Hexagonal PVC2 from first principles

PVC2 was built from SbVC2 (P63mc; itself made from SiC by substitution) by replacing Sb by P.

Method
Structure relaxed by PBE+D3(BJ) in the program VASP.

Computing times, on virtual CPUs of a shared server
Method | k-points | One run
PBE+D3(BJ) (VASP) | 15×15×3 | 1.8 min on 1 CPU
One run is the wall time to compute the 8-atom cell from scratch, at fixed geometry with those k-points, plus any analysis of its bands, orbitals and charges, which differs between methods.

The density of states is a broadened average over interpolated bands, and can be 20% or more from the value at the Fermi level itself. The formation energy's elemental references include diamond-cubic C and orthorhombic P.

Structure
data_PVC2
_symmetry_space_group_name_H-M 'P63mc'
_symmetry_Int_Tables_number 186
_cell_length_a 2.932
_cell_length_b 2.932
_cell_length_c 11.044
_cell_angle_alpha 90
_cell_angle_beta 90
_cell_angle_gamma 120
loop_
_atom_site_label
_atom_site_fract_x
_atom_site_fract_y
_atom_site_fract_z
C1 0.3333 0.6667 0.2708
C2 0 0 0.4926
V1 0 0 0.182
P1 0.3333 0.6667 0.4306

Stability
In PBE+D3(BJ) it is unstable against its elements.

Properties
Property | PBE+D3(BJ)
Formation energy (eV/atom) | 0.286
Volume per atom (Å³) | 10.28
Density of states at E_F (states/eV per atom) | 0.65

It has no band gap in PBE+D3(BJ), and the states at the Fermi level are mainly V d.